Zn6Se5Te (P-3m1)

This crystal was built from Pb6Se5Te (P-3m1; itself made from PbSe by substitution) by replacing Pb by Sn, then replacing Sn by Zn.

How was it computed?
The geometry is from r2SCAN (VASP, 450 eV cutoff) under symmetry constraints. Single-point runs followed with the hybrid HSE06 (VASP). Values from PBEsol (VASP) and the machine-learned potential PET-MAD-S 1.6 follow a separate relaxation.

Computing times, on virtual CPUs of a shared Intel Xeon server
Method | k-points | One run
r2SCAN (VASP) | 8×8×2 | not given
r2SCAN (GPAW) | 8×8×2 | 17 min on 8 CPUs
PBEsol (VASP) | 8×8×2 | not given
revTPSS (VASP) | 8×8×2 | not given
TASK (VASP) | 8×8×2 | not given
HSE06 (VASP) | 8×8×2 | not given
MN12-SX (VASP) | 5×5×1 | not given
PET-MAD-S 1.6 | n/a | under 1 s on 1 CPU
One run is the wall time to compute the 12-atom cell from scratch, at fixed geometry with those k-points, plus any analysis of its bands, orbitals and charges, which differs between methods. HSE06 (VASP) takes its exact exchange from every second k-point along each axis.

A machine-learned potential finds that this structure, once disturbed, distorts and gains at least 124 meV per atom. HSE06 tends to make a metal's bands too wide and its moments too large, so a GGA is often nearer to measurement. The density of states is a broadened average over interpolated bands, and can be 20% or more from the value at the Fermi level itself.

What does the calculation predict?
Method | Formation energy (eV/atom) | Volume per atom (Å³) | Density of states within 0.4 eV of E_F (states/eV per atom)
r2SCAN | −0.473 | 19.56 | 0.16
HSE06 | n/a | n/a | 0.11
PBEsol | −0.369 | 19.07 | 0.21
PET-MAD-S 1.6 | −0.488 | 19.53 | n/a

It has no band gap in r2SCAN, and the states at the Fermi level are mainly Te p and Zn s. It has none in HSE06 either.

What is known of its stability?
At 0 K, PBEsol finds a vibration that is very soft or unstable.

Where are the atoms?
Trigonal, P-3m1 (No. 164), with a = 3.793 Å, c = 18.846 Å
Se 1a (0, 0, 0), 2d (1/3, 2/3, 0.1627), 2d (2/3, 1/3, 0.3259)
Te 1b (0, 0, 1/2)
Zn 2d (2/3, 1/3, 0.0798), 2c (0, 0, 0.2397), 2d (1/3, 2/3, 0.4012)